LiCr2F7 (C2/c)

The starting structure is that of LiMn2F7 (C2/c), with Mn replaced by Cr.

VASP relaxed the atoms and the lattice in PBE+U, with PBE PAW potentials (Li_sv, F, Cr_pv), a 520 eV cutoff, Gaussian smearing of 0.05 eV, U = 3.7 eV on Cr d and 5×5×4 k-points along the computed cell's own vectors. r2SCAN was run once at that geometry, with no U, from the same starting spins. Its potential for Cr has the 3p shell in the core. The spins are collinear and spin–orbit coupling is left out, so no moment has an orbital part. An atom's moment is the part within a sphere round it, so the atoms' moments needn't add up to the cell's. In a test, such moments on V to Ni lay typically 0.2 to 0.4 μB from measured ordered moments. In a test, a search of spin orders like the one below ended with antiparallel spins for three in four known antiferromagnets, and with parallel ones for seven in eight ferromagnets.

Computing times, on virtual CPUs of a shared server
Method | k-points | Work | Runs | Total CPU time
PBE+U (VASP) | 5×5×4 | 1 cell of 20 atoms, relaxed | 4 | 2.9 h
r2SCAN (VASP) | 5×5×4 | 1 cell of 20 atoms, fixed geometry | 1 | 1.9 h
A total includes any relaxation, mostly from another method's geometry, and further runs for band edges, spin states, other properties or references, whose cells and meshes can differ.

The PBE+U formation energy is against the pure elements, each relaxed by the same method but with no U on Cr. It includes the fitted corrections of Wang et al. (2021) that the Materials Project uses: −0.462 eV for each F and −1.999 eV for each Cr. In a test on known compounds, such values lay typically 0.05 eV per atom from measured enthalpies, and over 0.18 in one case of ten. It doesn't show whether the crystal is stable against other compounds.

The crystal is monoclinic, C2/c (No. 15), with a = 17.516 Å, b = 4.881 Å, c = 5.476 Å, β = 91.2°. These and the sites are of the conventional cell, and the computed one has 20 atoms.

Element | Site | Position | Spin moment in PBE+U (μB) | Spin moment in r2SCAN (μB)
Li | 4c | 1/4, 1/4, 0 | 0.00 | 0.00
F | 8f | 0.0729, 0.5648, 0.0860 | 0.00 | 0.01
F | 8f | 0.3624, 0.4376, 0.0105 | 0.00 | 0.01
F | 8f | 0.2046, 0.3995, 0.2999 | 0.01 | 0.02
F | 4e | 0, 0.1046, 1/4 | 0.01 | 0.02
Cr | 8f | 0.1039, 0.2548, 0.2874 | 2.92 | 2.88

Property | Method and value
Net spin moment of the 20-atom cell | PBE+U gives 12.00 μB, r2SCAN gives 12.00 μB
Formation energy | PBE+U gives −3.076 eV/atom
Volume | PBE+U gives 11.70 Å³ per atom

In PBE+U the state given has parallel spins, and a gap at the computed k-points. Its spins started with sizes of 4 μB on Cr. The crystal was first relaxed from a start with parallel spins, and two other patterns of signs were then tried at that geometry. The first state is the one given. The nearest other had antiparallel spins that cancel, and lay within 1 meV per atom of Cr of it, above or below. So small a difference leaves the true order open. The relaxation kept the symmetry of the atoms and their starting spins. Any distortions of under 0.02 Å were then averaged out.